Li2CuPS4 (Aem2)

This crystal was derived from Ag2CuPS4 (I-4) by rearranging the Cu and Ag atoms into a pattern of space group Aem2, then replacing Ag by Li.

VASP relaxed the cell in HSE06, with PBE PAW potentials (Li_sv, P, S, Cu), a 520 eV cutoff, Gaussian smearing of 0.02 eV, 25% exact exchange screened at 0.2 1/Å, and energies, forces and stresses corrected to twice the k-points along each axis by r2SCAN's change. A copy was also relaxed with r2SCAN (VASP) and the machine-learned potential PET-OMat-S+D3(BJ).

Computing times, on virtual CPUs of a shared Intel Xeon server
Method | k-points | One run
HSE06 (VASP) | 3×3×2 | 5.4 min on 16 CPUs
r2SCAN (VASP) | 4×4×3 | 5.9 min on 4 CPUs
SCAN (VASP) | 4×4×3 | 7.8 min on 2 CPUs
SCAN+rVV10 (VASP) | 4×4×3 | 15 min on 2 CPUs
sX-LDA (VASP) | 2×2×2 | 3.7 min on 6 CPUs
PET-OMat-S+D3(BJ) | n/a | under 1 s on 1 CPU
One run is the wall time to compute the 16-atom cell from scratch, at fixed geometry with those k-points, plus any analysis of its bands, orbitals and charges, which differs between methods. Semilocal runs correct the energies, forces and stresses of HSE06 (VASP) for a coarse k-mesh, and a single run's time leaves them out.

The formation energy's elemental references include orthorhombic P and the S8 molecule. The HSE06 k-mesh is coarse, which can put its gap about 0.05 eV off.

Band gap (eV): HSE06 gives 3.28, r2SCAN gives 2.20
Formation energy (eV/atom): HSE06 gives −0.824, r2SCAN gives −0.868, PET-OMat-S+D3(BJ) gives −0.824
Volume per atom (Å³): HSE06 gives 18.76, r2SCAN gives 18.54, PET-OMat-S+D3(BJ) gives 17.83
Bulk modulus (GPa): PET-OMat-S+D3(BJ) gives 52

In HSE06 the valence edge is mainly Cu d and S p; the conduction edge is mainly S p and P s.

At 0 K, PET-OMat-S+D3(BJ) finds no imaginary vibration in a supercell of 64 atoms.

data_Li2CuPS4
_symmetry_space_group_name_H-M 'Aem2'
_symmetry_Int_Tables_number 39
_cell_length_a 7.819
_cell_length_b 7.767
_cell_length_c 9.881
_cell_angle_alpha 90
_cell_angle_beta 90
_cell_angle_gamma 90
loop_
_atom_site_label
_atom_site_fract_x
_atom_site_fract_y
_atom_site_fract_z
P1 0.2447 0.25 0.2499
S1 0.0326 0.25 0.3731
S2 0.4612 0.25 0.3644
S3 0.2427 0.0347 0.1306
Cu1 0 0 0.4994
Li1 0.5 0 0.0014
Li2 0.2461 0.25 0.7506